Relaxed structures: Ba2SnTiO6

Biaxial strain was applied to Ba2SnTiO6 in the (001) plane. Positive strain is tensile. Indices refer to the conventional cell of the ordered crystal (Amm2). On the cubic axes of the simpler crystal in which Ti and Sn aren't told apart, (001) is of the type {110}. The atoms and the rest of the lattice relaxed, so that the only stress is the imposed one.

Ba2SnTiO6 (Amm2), -1% biaxial strain in the (001) plane, relaxed in PBEsol (Quantum ESPRESSO):
{"group": "Amm2", "cell": {"a": 7.967, "b": 5.723, "c": 5.843}, "sites": [["Ba", "4c", 0.2443, 0, 0.0007], ["O", "4c", 0.241, 0, 0.4855], ["O", "4d", 0, 0.2428, 0.7328], ["O", "4e", 0.5, 0.2493, 0.7436], ["Sn", "2b", 0.5, 0, 0.4938], ["Ti", "2a", 0, 0, 0.5231]]}

Ba2SnTiO6 (Amm2), -0.5% biaxial strain in the (001) plane, relaxed in PBEsol (Quantum ESPRESSO):
{"group": "Amm2", "cell": {"a": 8.008, "b": 5.752, "c": 5.824}, "sites": [["Ba", "4c", 0.2442, 0, 0.0005], ["O", "4c", 0.241, 0, 0.486], ["O", "4d", 0, 0.2424, 0.7324], ["O", "4e", 0.5, 0.2493, 0.7437], ["Sn", "2b", 0.5, 0, 0.4939], ["Ti", "2a", 0, 0, 0.5228]]}

Ba2SnTiO6 (Amm2), +0.5% biaxial strain in the (001) plane, relaxed in PBEsol (Quantum ESPRESSO):
{"group": "Amm2", "cell": {"a": 8.088, "b": 5.809, "c": 5.788}, "sites": [["Ba", "4c", 0.2441, 0, 0.0004], ["O", "4c", 0.241, 0, 0.4868], ["O", "4d", 0, 0.2415, 0.7316], ["O", "4e", 0.5, 0.2494, 0.744], ["Sn", "2b", 0.5, 0, 0.4942], ["Ti", "2a", 0, 0, 0.5226]]}

Ba2SnTiO6 (Amm2), +1% biaxial strain in the (001) plane, relaxed in PBEsol (Quantum ESPRESSO):
{"group": "Amm2", "cell": {"a": 8.128, "b": 5.838, "c": 5.771}, "sites": [["Ba", "4c", 0.2441, 0, 0.0003], ["O", "4c", 0.2409, 0, 0.4871], ["O", "4d", 0, 0.241, 0.7312], ["O", "4e", 0.5, 0.2494, 0.744], ["Sn", "2b", 0.5, 0, 0.4942], ["Ti", "2a", 0, 0, 0.5226]]}

Ba2SnTiO6 (Amm2), +1% biaxial strain in the (001) plane, other dimensions held, relaxed in PBEsol (Quantum ESPRESSO):
{"group": "Amm2", "cell": {"a": 8.128, "b": 5.838, "c": 5.805}, "sites": [["Ba", "4c", 0.2443, 0, 0.0009], ["O", "4c", 0.241, 0, 0.4865], ["O", "4d", 0, 0.2406, 0.7306], ["O", "4e", 0.5, 0.2494, 0.744], ["Sn", "2b", 0.5, 0, 0.4943], ["Ti", "2a", 0, 0, 0.5239]]}
